Relaxed structures: Nb4VN5

In Nb4VN5, every V atom was replaced by Ti or Mo. Each began in the structure of Nb4VN5, and the atoms and the lattice relaxed within its symmetry.

Nb4VN5 (Amm2), relaxed in PBEsol (our DFT code):
{"group": "Amm2", "cell": {"a": 2.816, "b": 14.48, "c": 5.014}, "sites": [["N", "2a", 0, 0, 0.4545], ["N", "4d", 0, 0.0957, 0.9718], ["N", "4d", 0, 0.1996, 0.4679], ["Nb", "4e", 0.5, 0.0981, 0.6338], ["Nb", "4e", 0.5, 0.1981, 0.1329], ["V", "2b", 0.5, 0, 0.1326]]}

Nb4VN5 (Amm2), relaxed in r2SCAN (our DFT code):
{"group": "Amm2", "cell": {"a": 2.835, "b": 14.567, "c": 5.046}, "sites": [["N", "2a", 0, 0, 0.4565], ["N", "4d", 0, 0.0961, 0.971], ["N", "4d", 0, 0.1996, 0.4677], ["Nb", "4e", 0.5, 0.0982, 0.634], ["Nb", "4e", 0.5, 0.1981, 0.1328], ["V", "2b", 0.5, 0, 0.1325]]}

Nb4VN5 (Amm2), relaxed in vdW-DF-cx (SIESTA):
{"group": "Amm2", "cell": {"a": 2.83, "b": 14.522, "c": 5.03}, "sites": [["N", "2a", 0, 0, 0.4542], ["N", "4d", 0, 0.0957, 0.9718], ["N", "4d", 0, 0.1997, 0.4679], ["Nb", "4e", 0.5, 0.0982, 0.6337], ["Nb", "4e", 0.5, 0.1981, 0.1331], ["V", "2b", 0.5, 0, 0.1327]]}

Nb4TiN5 (Amm2), relaxed in r2SCAN (our DFT code):
{"group": "Amm2", "cell": {"a": 2.838, "b": 14.7, "c": 5.093}, "sites": [["N", "2a", 0, 0, 0.4621], ["N", "4d", 0, 0.0983, 0.9697], ["N", "4d", 0, 0.1995, 0.4659], ["Nb", "4e", 0.5, 0.0989, 0.6351], ["Nb", "4e", 0.5, 0.1992, 0.1313], ["Ti", "2b", 0.5, 0, 0.1339]]}

Nb4MoN5 (Amm2), relaxed in r2SCAN (our DFT code):
{"group": "Amm2", "cell": {"a": 2.862, "b": 14.687, "c": 5.087}, "sites": [["Mo", "2b", 0.5, 0, 0.1322], ["N", "2a", 0, 0, 0.4631], ["N", "4d", 0, 0.0988, 0.967], ["N", "4d", 0, 0.1995, 0.468], ["Nb", "4e", 0.5, 0.0989, 0.6333], ["Nb", "4e", 0.5, 0.1992, 0.134]]}

Nb4MoN5 (Amm2), relaxed in vdW-DF-cx (SIESTA):
{"group": "Amm2", "cell": {"a": 2.857, "b": 14.636, "c": 5.07}, "sites": [["Mo", "2b", 0.5, 0, 0.1322], ["N", "2a", 0, 0, 0.4625], ["N", "4d", 0, 0.0988, 0.967], ["N", "4d", 0, 0.1996, 0.4683], ["Nb", "4e", 0.5, 0.0989, 0.6332], ["Nb", "4e", 0.5, 0.1992, 0.1342]]}
